Relaxed structures: TeP2O6F2

In TeP2O6F2, a fraction x of the F atoms was replaced by Cl. Every composition used one cell of 11 atoms with 2 of these sites, and the atoms and the lattice relaxed.

TeP2O6F2 (P-3), relaxed in r2SCAN+rVV10 (VASP):
{"group": "P-3", "cell": {"a": 5.117, "c": 6.748}, "sites": [["F", "2d", "1/3", "2/3", 0.4759], ["O", "6g", 0.063, 0.3677, 0.1862], ["P", "2d", "1/3", "2/3", 0.2469], ["Te", "1a", 0, 0, 0]]}

TeP2O6ClF (P3), relaxed in rev-vdW-DF2 (VASP) (doubtful: two programs disagree under rev-vdW-DF2):
{"group": "P3", "cell": {"a": 5.154, "c": 7.817}, "sites": [["Cl", "1b", "1/3", "2/3", 0.4678], ["F", "1c", "2/3", "1/3", 0.5803], ["O", "3d", 0.0606, 0.3683, 0.1557], ["O", "3d", 0.3681, 0.3081, 0.8322], ["P", "1b", "1/3", "2/3", 0.2124], ["P", "1c", "2/3", "1/3", 0.7802], ["Te", "1a", 0, 0, 0.9958]]}

TeP2O6ClF (P3), relaxed in r2SCAN+D3(BJ) (VASP) (doubtful: two programs disagree under rev-vdW-DF2):
{"group": "P3", "cell": {"a": 5.136, "c": 7.68}, "sites": [["Cl", "1b", "1/3", "2/3", 0.4718], ["F", "1c", "2/3", "1/3", 0.5771], ["O", "3d", 0.0653, 0.3683, 0.1568], ["O", "3d", 0.3684, 0.304, 0.831], ["P", "1b", "1/3", "2/3", 0.2141], ["P", "1c", "2/3", "1/3", 0.778], ["Te", "1a", 0, 0, 0.9955]]}

TeP2O6ClF (P3), relaxed in r2SCAN+rVV10 (VASP):
{"group": "P3", "cell": {"a": 5.125, "c": 7.629}, "sites": [["Cl", "1b", "1/3", "2/3", 0.4752], ["F", "1c", "2/3", "1/3", 0.5741], ["O", "3d", 0.0631, 0.3686, 0.1579], ["O", "3d", 0.3686, 0.3062, 0.8298], ["P", "1b", "1/3", "2/3", 0.2156], ["P", "1c", "2/3", "1/3", 0.7764], ["Te", "1a", 0, 0, 0.9955]]}

TeP2O6Cl2 (P-3), relaxed in rev-vdW-DF2 (VASP):
{"group": "P-3", "cell": {"a": 5.093, "c": 9.572}, "sites": [["Cl", "2d", "1/3", "2/3", 0.3896], ["O", "6g", 0.0545, 0.3672, 0.1342], ["P", "2d", "1/3", "2/3", 0.1799], ["Te", "1a", 0, 0, 0]]}

TeP2O6Cl2 (P-3), relaxed in r2SCAN+D3(BJ) (VASP):
{"group": "P-3", "cell": {"a": 5.068, "c": 9.566}, "sites": [["Cl", "2d", "1/3", "2/3", 0.3867], ["O", "6g", 0.0582, 0.3672, 0.1332], ["P", "2d", "1/3", "2/3", 0.1788], ["Te", "1a", 0, 0, 0]]}

TeP2O6Cl2 (P-3), relaxed in r2SCAN+rVV10 (VASP):
{"group": "P-3", "cell": {"a": 5.053, "c": 9.565}, "sites": [["Cl", "2d", "1/3", "2/3", 0.387], ["O", "6g", 0.0557, 0.3674, 0.1333], ["P", "2d", "1/3", "2/3", 0.179], ["Te", "1a", 0, 0, 0]]}
